Relaxed structures: Yb2O2S

In Yb2O2S at 3 GPa, every S atom was replaced by Se or Te. Each began in the structure of Yb2O2S, and the atoms and the lattice relaxed at 3 GPa within its symmetry.

Yb2O2S (P-3m1), at 3 GPa, relaxed in r2SCAN-L (VASP):
{"group": "P-3m1", "cell": {"a": 3.677, "c": 6.419}, "sites": [["O", "2d", "1/3", "2/3", 0.6299], ["S", "1a", 0, 0, 0], ["Yb", "2d", "1/3", "2/3", 0.2822]]}

Yb2O2S (P-3m1), at 3 GPa, relaxed in LAK (VASP):
{"group": "P-3m1", "cell": {"a": 3.701, "c": 6.484}, "sites": [["O", "2d", "1/3", "2/3", 0.6293], ["S", "1a", 0, 0, 0], ["Yb", "2d", "1/3", "2/3", 0.2834]]}

Yb2O2S (P-3m1), at 3 GPa, relaxed in N12-SX (VASP):
{"group": "P-3m1", "cell": {"a": 3.678, "c": 6.434}, "sites": [["O", "2d", "1/3", "2/3", 0.6295], ["S", "1a", 0, 0, 0], ["Yb", "2d", "1/3", "2/3", 0.2832]]}

Yb2O2Se (P-3m1), at 3 GPa, relaxed in HSE06 (VASP):
{"group": "P-3m1", "cell": {"a": 3.705, "c": 6.621}, "sites": [["O", "2d", "1/3", "2/3", 0.6258], ["Se", "1a", 0, 0, 0], ["Yb", "2d", "1/3", "2/3", 0.2919]]}

Yb2O2Se (P-3m1), at 3 GPa, relaxed in PBEsol (VASP):
{"group": "P-3m1", "cell": {"a": 3.688, "c": 6.586}, "sites": [["O", "2d", "1/3", "2/3", 0.6263], ["Se", "1a", 0, 0, 0], ["Yb", "2d", "1/3", "2/3", 0.2911]]}

Yb2O2Se (P-3m1), at 3 GPa, relaxed in r2SCAN (VASP):
{"group": "P-3m1", "cell": {"a": 3.711, "c": 6.627}, "sites": [["O", "2d", "1/3", "2/3", 0.6257], ["Se", "1a", 0, 0, 0], ["Yb", "2d", "1/3", "2/3", 0.2917]]}

Yb2O2Se (P-3m1), at 3 GPa, relaxed in r2SCAN-L (VASP):
{"group": "P-3m1", "cell": {"a": 3.717, "c": 6.629}, "sites": [["O", "2d", "1/3", "2/3", 0.626], ["Se", "1a", 0, 0, 0], ["Yb", "2d", "1/3", "2/3", 0.2909]]}

Yb2O2Te (P-3m1), at 3 GPa, relaxed in HSE06 (VASP):
{"group": "P-3m1", "cell": {"a": 3.771, "c": 7.01}, "sites": [["O", "2d", "1/3", "2/3", 0.6194], ["Te", "1a", 0, 0, 0], ["Yb", "2d", "1/3", "2/3", 0.3063]]}

Yb2O2Te (P-3m1), at 3 GPa, relaxed in PBEsol (VASP):
{"group": "P-3m1", "cell": {"a": 3.75, "c": 6.976}, "sites": [["O", "2d", "1/3", "2/3", 0.6203], ["Te", "1a", 0, 0, 0], ["Yb", "2d", "1/3", "2/3", 0.3055]]}

Yb2O2Te (P-3m1), at 3 GPa, relaxed in r2SCAN (VASP):
{"group": "P-3m1", "cell": {"a": 3.781, "c": 7.016}, "sites": [["O", "2d", "1/3", "2/3", 0.6194], ["Te", "1a", 0, 0, 0], ["Yb", "2d", "1/3", "2/3", 0.3062]]}

Yb2O2Te (P-3m1), at 3 GPa, relaxed in r2SCAN-L (VASP):
{"group": "P-3m1", "cell": {"a": 3.785, "c": 7.016}, "sites": [["O", "2d", "1/3", "2/3", 0.6199], ["Te", "1a", 0, 0, 0], ["Yb", "2d", "1/3", "2/3", 0.3054]]}

Yb2O2Te (P-3m1), at 3 GPa, relaxed in LAK (VASP):
{"group": "P-3m1", "cell": {"a": 3.819, "c": 7.089}, "sites": [["O", "2d", "1/3", "2/3", 0.6189], ["Te", "1a", 0, 0, 0], ["Yb", "2d", "1/3", "2/3", 0.3069]]}

Yb2O2Te (P-3m1), at 3 GPa, relaxed in N12-SX (VASP):
{"group": "P-3m1", "cell": {"a": 3.773, "c": 7.047}, "sites": [["O", "2d", "1/3", "2/3", 0.6193], ["Te", "1a", 0, 0, 0], ["Yb", "2d", "1/3", "2/3", 0.3061]]}
